Computed properties of Sc2BiAl3O9 (Cmmm)

This crystal was derived from La2YAl3O9 (Cmmm; itself made from LaAlO3 by substitution) by replacing La by Sc, then replacing Y by Bi.

We optimised the atoms and lattice with plane-wave PBE in VASP, keeping the symmetry. For comparison we relaxed it with the machine-learned potential MACE-MPA-0.

Computing times, on virtual CPUs of a shared server
Method | k-points | One run
PBE (VASP) | 5×5×7 | 4.4 min on 2 CPUs
MACE-MPA-0 | n/a | under 1 s on 1 CPU
One run is the wall time to compute the 15-atom cell from scratch, at fixed geometry with those k-points, plus any analysis of its bands, orbitals and charges, which differs between methods.

A machine-learned potential finds that this structure, once disturbed, distorts and gains at least 184 meV per atom. Spin-orbit coupling is left out of the properties listed below, though the crystal holds Bi.

{"space_group": "Cmmm (No. 65)", "abc_angstrom": [5.236, 15.823, 3.693], "angles": [90, 90, 90], "sites": [["O", "4e", 0.25, 0.25, 0], ["O", "4j", 0, 0.1818, 0.5], ["O", "8p", 0.2513, 0.0865, 0], ["O", "2c", 0, 0.5, 0.5], ["Al", "4i", 0, 0.1668, 0], ["Al", "2b", 0, 0.5, 0], ["Bi", "2d", 0, 0, 0.5], ["Sc", "4j", 0, 0.3183, 0.5]]}

Method | Band gap (eV) | Formation energy (eV/atom) | Volume per atom (Å³) | Harmonic-mean hole mass (m_e)
PBE | 1.86 | −2.583 | 10.20 | 0.99
MACE-MPA-0 | n/a | −2.723 | 10.26 | n/a

In PBE the gap is indirect; the valence edge is mainly O p; the conduction edge is mainly Sc d.

At 0 K, MACE-MPA-0 finds it unstable, with imaginary vibration at the zone centre (down to 271i cm⁻¹).